Crystal record: ZrHfMo (P3m1)

ZrHfMo was derived from ZrNbMo (P3m1) by replacing Nb by Hf.

Method
We optimised the atoms and lattice with plane-wave r2SCAN in our DFT code, keeping the symmetry. For comparison we relaxed it with PBEsol (our DFT code).

Computing times, on virtual CPUs of a shared AMD EPYC server
Method | k-points | One run
r2SCAN (our DFT code) | 9×9×12 | 41 s on 1 CPU
PBEsol (our DFT code) | 9×9×12 | 29 s on 1 CPU
r2SCAN+rVV10 (VASP) | 9×9×12 | not given
HSE06 (our DFT code) | 7×7×10 | 64 s on 2 CPUs
PBEsol+DMFT (w2dynamics) | 18×14×14 | not given
One run is the wall time to compute the 3-atom cell from scratch, at fixed geometry with those k-points, plus any analysis of its bands, orbitals and charges, which differs between methods. DMFT's k-points and times are for primitive cells, which can have fewer atoms, and one run covers its bands and all the iterations of its loop.

The plasma energy is the unscreened one, from the bands' slopes on the Fermi surface, which was sampled on a fine grid of its own, and not on the k-mesh. It is not the plasmon's energy, which is shifted by transitions between bands. Among metals that have been measured, Drude fits to optical data mostly come within 10% of such values for simple and noble metals. They are up to about 40% lower for transition metals and their compounds, and lower still for strongly correlated ones. The mean over directions is a root mean square, and can be far from the value in any one direction: here the values in the basal plane and along c differ by a factor of up to 1.9. Spin-orbit coupling can matter with Hf: in tests on metals with 5d elements, it lowered the plasma energy by 5% typically and 17% at most. The resistivity is only the part that phonons cause in a perfect, ordered crystal, by the Boltzmann equation with harmonic phonons and no thermal expansion. In tests, half of 74 compounds measured 1.1 to 2 times r2SCAN's value, or 1.2 to 2.1 times PBEsol's, in part from their defects. A quarter measured more, carbides often several times as much, and a few about a third less than was computed. Spin-orbit coupling is left out, and can matter with Hf: in tests with Ta, W, Re, Ir and Pt, leaving it out put the resistivity 4 to 36% low. With a mean free path under about 3 nm a real metal's resistivity begins to saturate. That is left out, and may be why PBEsol puts titanium's and vanadium's about 25% high. The mean over directions is the inverse of the mean conductivity, and is near a polycrystal's value.

Structure
Trigonal, P3m1 (No. 156), with a = 4.697 Å, c = 3.090 Å
Zr 1a (0, 0, 0.962)
Hf 1b (1/3, 2/3, 0.404)
Mo 1c (2/3, 1/3, 0.683)

Properties
Formation energy (eV/atom): r2SCAN gives 0.040, PBEsol gives 0.017
Volume per atom (Å³): r2SCAN gives 19.68, PBEsol gives 19.02
Resistivity from phonons at 300 K (mean over directions), in μΩ cm: PBEsol gives 57.2
Drude plasma energy (mean over directions), in eV: r2SCAN gives 4.66, PBEsol gives 4.87

It has no band gap in r2SCAN, and the states at the Fermi level are mainly Mo d, Hf d and Zr d. It has none in HSE06 either. Dynamical mean-field theory (PBEsol+DMFT in w2dynamics; U = 3.2 eV and J = 0.53 eV on Mo d) describes the paramagnet at 600 K. Such results depend on U and J. The paramagnet is a Fermi liquid. It has a mass enhancement of 1.0 and no large unscreened d moment.

Stability
At 0 K, r2SCAN finds an imaginary vibration in a supercell of 108 atoms, which may only come from too few k-points, though PBEsol finds no imaginary vibration in a supercell of 108 atoms. In r2SCAN it is unstable against its elements.